Relaxed structures: PtAl

One point defect at a time was put into PtAl: Al vacancy; Al-on-Pt antisite. The perfect cell has 32 atoms. Its lattice was held, and the atoms relaxed.

A neutral Al vacancy in PtAl (P213), 32-atom cell, relaxed in PBE (VASP):
{"group": "R3", "cell": {"a": 13.902, "c": 8.513}, "sites": [["Al", "9b", 0.021, 0.8859, 0.3856], ["Al", "9b", 0.0221, 0.3863, 0.3852], ["Al", "9b", 0.0316, 0.8173, 0.7227], ["Al", "9b", 0.1665, 0.8326, 0.1771], ["Al", "9b", 0.1884, 0.716, 0.7151], ["Pt", "3a", 0, 0, 0.1481], ["Pt", "9b", 0.0503, 0.2002, 0.9523], ["Pt", "9b", 0.0509, 0.6976, 0.9481], ["Pt", "9b", 0.1353, 0.0207, 0.6147], ["Pt", "9b", 0.1484, 0.4501, 0.9464], ["Pt", "9b", 0.1668, 0.3339, 0.4888]]}

A neutral Al-on-Pt antisite in PtAl (P213), 32-atom cell, relaxed in PBE (VASP):
{"group": "R3", "cell": {"a": 13.902, "c": 8.513}, "sites": [["Al", "3a", 0, 0, 0.1447], ["Al", "3a", 0, 0, 0.8311], ["Al", "9b", 0.002, 0.501, 0.8424], ["Al", "9b", 0.0162, 0.3812, 0.387], ["Al", "9b", 0.0214, 0.8812, 0.397], ["Al", "9b", 0.0304, 0.8133, 0.7205], ["Al", "9b", 0.1809, 0.7227, 0.7114], ["Pt", "9b", 0.0003, 0.4955, 0.1549], ["Pt", "9b", 0.051, 0.6956, 0.9468], ["Pt", "9b", 0.0534, 0.1905, 0.9557], ["Pt", "9b", 0.1396, 0.0217, 0.6155], ["Pt", "9b", 0.1573, 0.4575, 0.9436]]}
